Relaxed structures: NbAu

In NbAu, every Nb atom was replaced by Ti or Ta. Each began in the structure of NbAu, and the atoms and the lattice relaxed within its symmetry.

NbAu (Cmme), relaxed in SG4 (VASP):
{"group": "Cmme", "cell": {"a": 3.662, "b": 4.245, "c": 8.798}, "sites": [["Au", "4g", 0, 0.25, 0.3716], ["Nb", "4g", 0, 0.25, 0.8718]]}

NbAu (Cmme), relaxed in WC (GPAW):
{"group": "Cmme", "cell": {"a": 3.666, "b": 4.28, "c": 8.856}, "sites": [["Au", "4g", 0, 0.25, 0.3701], ["Nb", "4g", 0, 0.25, 0.8732]]}

NbAu (Cmme), relaxed in LAK (VASP):
{"group": "Cmme", "cell": {"a": 3.752, "b": 4.448, "c": 9.016}, "sites": [["Au", "4g", 0, 0.25, 0.3662], ["Nb", "4g", 0, 0.25, 0.8742]]}

TaAu (Cmme), relaxed in SG4 (VASP):
{"group": "Cmme", "cell": {"a": 3.881, "b": 4.167, "c": 8.512}, "sites": [["Au", "4g", 0, 0.25, 0.3715], ["Ta", "4g", 0, 0.25, 0.8702]]}

TaAu (Cmme), relaxed in WC (GPAW):
{"group": "Cmme", "cell": {"a": 3.863, "b": 4.212, "c": 8.584}, "sites": [["Au", "4g", 0, 0.25, 0.37], ["Ta", "4g", 0, 0.25, 0.8716]]}

TaAu (Cmme), relaxed in LAK (VASP):
{"group": "Cmme", "cell": {"a": 3.838, "b": 4.405, "c": 8.816}, "sites": [["Au", "4g", 0, 0.25, 0.3657], ["Ta", "4g", 0, 0.25, 0.8734]]}
